AuH4WNS4 (I-4)

AuH4WNS4 was modelled from AgH4WNS4 (I-4) by replacing Ag by Au.

Our DFT code relaxed the cell in r2SCAN+D3(BJ), with our DFT code's soft PAW datasets, plane waves to 500 eV, Gaussian smearing of 0.02 eV. A copy was also relaxed with the hybrid HSE06+D3(BJ) (our DFT code).

Computing times, on virtual CPUs of a shared AMD EPYC server
Method | k-points | One run
r2SCAN+D3(BJ) (our DFT code) | 5×5×5 | 28 s on 1 CPU
r2SCAN+D3(BJ) (VASP) | 5×5×5 | not given
r2SCAN+rVV10 (VASP) | 5×5×5 | not given
SCAN+rVV10 (VASP) | 5×5×5 | not given
DD-PBE0+SOC (our DFT code) | 3×3×3 | 2 min on 2 CPUs
HSE06+D3(BJ) (our DFT code) | 3×3×3 | 44 s on 1 CPU
One run is the wall time to compute the 11-atom cell from scratch, at fixed geometry with those k-points, plus any analysis of its bands, orbitals and charges, which differs between methods. One run of DD-PBE0+SOC (our DFT code) leaves out the run for its permittivity. Semilocal runs correct the energies, forces and stresses of HSE06+D3(BJ) (our DFT code) for a coarse k-mesh, and a single run's time leaves them out.

Spin-orbit coupling is left out of the properties listed below, though the crystal holds W. The formation energy's elemental references include the S8 molecule. HSE06+D3(BJ) (our DFT code): In tests on layered crystals, this functional made a layer's own lattice about 1% too small, and put the layers about 3% too close. The HSE06+D3(BJ) k-mesh is coarse, which can put its gap about 0.05 eV off.

Property | Method and value
Band gap (eV) | r2SCAN+D3(BJ) gives 1.59, HSE06+D3(BJ) gives 2.23
Formation energy (eV/atom) | r2SCAN+D3(BJ) gives −0.449, HSE06+D3(BJ) gives −0.410
Volume per atom (Å³) | r2SCAN+D3(BJ) gives 16.25, HSE06+D3(BJ) gives 15.59
Harmonic-mean electron mass (m_e) | r2SCAN+D3(BJ) gives 2.400, HSE06+D3(BJ) gives 2.585

In r2SCAN+D3(BJ) the gap is indirect; the valence edge is mainly S p and Au d; the conduction edge is mainly W d and S p. Local-orbital vdW-DF2 in the program SIESTA disagrees on the volume per atom, giving 18.25 Å³.

At 0 K, r2SCAN+D3(BJ) finds it unstable, with imaginary vibration at the zone centre (down to 180i cm⁻¹).

The crystal is tetragonal (I-4). Its primitive cell in POSCAR format:
AuH4WNS4
1.0
-3.9658 3.9658 2.8421
3.9658 -3.9658 2.8421
3.9658 3.9658 -2.8421
H N S Au W
4 1 4 1 1
Direct
0.695 0.0521 0.4514
0.7564 0.305 0.3571
0.6007 0.2436 0.5486
0.9479 0.3993 0.6429
0.75 0.25 0.5
0.4104 0.0869 0.919
0.5086 0.5896 0.6765
0.1679 0.4914 0.081
0.9131 0.8321 0.3235
0 0 0
0.5 0.5 0